Orthorhombic Rh5Cu2 from first principles

This crystal was modelled from Co5Cu2 (Immm; itself made from Co by substitution) by replacing Co by Rh.

Method
Our DFT code relaxed the cell in r2SCAN, with our DFT code's soft PAW datasets, plane waves to 500 eV, Gaussian smearing of 0.1 eV. That geometry also served for the hybrid HSE06 (our DFT code) and the hybrid HSEsol (our DFT code). A copy was also relaxed with the machine-learned potential PET-OMat-S.

Computing times, on virtual CPUs of a shared AMD EPYC server
Method | k-points | One run
r2SCAN (our DFT code) | 14×14×14 | 2.1 min on 2 CPUs
r2SCAN (VASP) | 14×14×14 | not given
r2SCAN (our DFT code, second run) | 14×14×14 | 76 s on 2 CPUs
HSE06 (our DFT code) | 11×11×11 | 74 s on 16 CPUs
HSEsol (our DFT code) | 11×11×11 | 83 s on 16 CPUs
PET-OMat-S | n/a | under 1 s on 1 CPU
PBEsol+DMFT (w2dynamics) | 14×14×14 | not given
One run is the wall time to compute the 7-atom cell from scratch, at fixed geometry with those k-points, plus any analysis of its bands, orbitals and charges, which differs between methods. DMFT's k-points and times are for primitive cells, which can have fewer atoms, and one run covers its bands and all the iterations of its loop.

HSE06 tends to make a metal's bands too wide and its moments too large, so a GGA is often nearer to measurement. HSEsol tends to make a metal's bands too wide and its moments too large, so a GGA is often nearer to measurement. HSEsol is HSE06's screened hybrid on PBEsol in place of PBE. The density of states is a broadened average over interpolated bands, and can be 20% or more from the value at the Fermi level itself.

Structure
data_Rh5Cu2
_symmetry_space_group_name_H-M 'Immm'
_symmetry_Int_Tables_number 71
_cell_length_a 2.685
_cell_length_b 3.725
_cell_length_c 18.468
_cell_angle_alpha 90
_cell_angle_beta 90
_cell_angle_gamma 90
loop_
_atom_site_label
_atom_site_fract_x
_atom_site_fract_y
_atom_site_fract_z
Rh1 0 0 0.0724
Rh2 0 0 0.2147
Rh3 0 0 0.5
Cu1 0 0 0.3568

Stability
At 0 K, PET-OMat-S finds no imaginary vibration in a supercell of 56 atoms. In r2SCAN it is unstable against its elements.

Properties
Formation energy (eV/atom): r2SCAN gives 0.051, PET-OMat-S gives 0.055
Volume per atom (Å³): r2SCAN gives 13.19, PET-OMat-S gives 13.51
Bulk modulus (GPa): PET-OMat-S gives 213
Density of states at E_F (states/eV per atom): r2SCAN gives 1.27, HSE06 gives 0.79, HSEsol gives 0.80

It has no band gap in r2SCAN, and the states at the Fermi level are mainly Rh d. It has none in HSE06 or HSEsol either. Dynamical mean-field theory (PBEsol+DMFT in w2dynamics; U = 4.5 eV and J = 0.67 eV on Rh d) describes the paramagnet at 600 K. Such results depend on U and J. The paramagnet is a Fermi liquid. It has a mass enhancement of 1.2 and no large unscreened d moment.